Hexagonal Ga2AuBi3 from first principles

This crystal was built from Tl2InBi3 (P-3m1; itself made from TlBi by substitution) by replacing Tl by Ga, then replacing In by Au.

How was it computed?
PBEsol: plane-wave DFT (VASP), gave the structure
PET-OMAD-S: machine-learned potential, relaxed for itself

Computing times, on virtual CPUs of a shared server
Method | k-points | One run
PBEsol (VASP) | 8×8×6 | 1.8 min on 1 CPU
PET-OMAD-S | n/a | under 1 s on 1 CPU
One run is the wall time to compute the 6-atom cell from scratch, at fixed geometry with those k-points, plus any analysis of its bands, orbitals and charges, which differs between methods.

The density of states is a broadened average over interpolated bands, and can be 20% or more from the value at the Fermi level itself.

Where are the atoms?
The crystal is hexagonal (P6/mmm). Its primitive cell in JSON:
{"lattice_angstrom": [[5.4362, 0.0, 0.0], [-2.7181, 4.7079, 0.0], [0.0, 0.0, 5.8144]], "species": ["Au", "Ga", "Ga", "Bi", "Bi", "Bi"], "fractional": [[0.0, 0.0, 0.0], [0.3333, 0.6667, 0.5], [0.6667, 0.3333, 0.5], [0.3333, 0.6667, 0.0], [0.0, 0.0, 0.5], [0.6667, 0.3333, 0.0]]}

What does the calculation predict?
Property | PBEsol | PET-OMAD-S
Formation energy (eV/atom) | 0.071 | 0.068
Volume per atom (Å³) | 24.80 | 24.88
Density of states at E_F (states/eV per atom) | 0.48 | n/a

It has no band gap in PBEsol.

What is known of its stability?
At 0 K, PET-OMAD-S finds almost no stiffness against one strain. In PBEsol it is unstable against its elements.